Tetragonal Lu2Fe2O3Se2 from first principles

Lu2Fe2O3Se2 was built from Pr2Fe2O3Se2 (I4/mmm) by replacing Pr by Lu.

Structure relaxed by PBEsol in a DFT program. Also run on that structure: the hybrid HSE06. Relaxed separately: the machine-learned potential MACE-MPA-0 and r2SCAN.

Computing times, on virtual CPUs of a shared Intel Xeon server
Method | k-points | One run
PBEsol | 8×8×8 | 2.4 min on 2 CPUs
r2SCAN | 8×8×8 | 83 s on 4 CPUs
HSE06 | 8×8×8 | 6.2 min on 16 CPUs
MACE-MPA-0 | n/a | under 1 s on 1 CPU
PBEsol+DMFT (w2dynamics) | 10×10×10 | not given
One run is the wall time to compute the 9-atom cell from scratch, at fixed geometry with those k-points, plus any analysis of its bands, orbitals and charges, which differs between methods. DMFT's k-points and times are for primitive cells, which can have fewer atoms, and one run covers its bands and all the iterations of its loop.

A machine-learned potential finds that this structure, once disturbed, distorts and gains at least 11 meV per atom. The density of states is a broadened average over interpolated bands, and can be 20% or more from the value at the Fermi level itself. Bulk Lu2Fe2O3Se2 was computed with parallel spins. At its relaxed geometry under PBEsol, the lower of two antiparallel starts ends within 15 meV per magnetic atom, so the true order is left open.

The crystal is tetragonal (I4/mmm). Its primitive cell in extended XYZ format, in Å:
9
Lattice="0 -3.7982 0 -3.7982 0 0 1.8991 -1.8991 -9.1056" pbc="T T T"
O 0 0 0
O -1.899 -3.798 -4.553
O 0 -1.899 -4.553
Fe 0 -1.899 0
Fe -1.899 0 0
Se -1.899 -1.899 -1.84
Se 0 -3.798 -7.265
Lu -1.899 -1.899 -5.634
Lu 0 -3.798 -3.471

At 0 K, MACE-MPA-0 finds it unstable, with imaginary vibration in a supercell of 36 atoms (down to 85i cm⁻¹).

Property | Method and value
Formation energy (eV/atom) | PBEsol gives −1.892
Spin moment per atom (μB) | PBEsol gives 0.69, r2SCAN gives 0.89, HSE06 gives 0.89
Volume per atom (Å³) | PBEsol gives 14.60, MACE-MPA-0 gives 16.12
Bulk modulus (GPa) | MACE-MPA-0 gives 74
Density of states at E_F (states/eV per atom) | PBEsol gives 0.52, r2SCAN gives 0.24

It has no band gap in PBEsol, and the states at the Fermi level are mainly Fe d. Dynamical mean-field theory (PBEsol+DMFT in w2dynamics; U = 7.2 eV and J = 0.82 eV on Fe d; a static U of 8 eV on O p and 3 eV on Se p; no 4f states) describes the paramagnet at 600 K. Such results depend on U and J, and a gap is typically 0.6 eV off. The paramagnet is an insulator, whose states are 90% Fe d just below the gap and 86% just above. It has a gap of about 1.6 eV and unscreened d moments of up to 3.7 μB.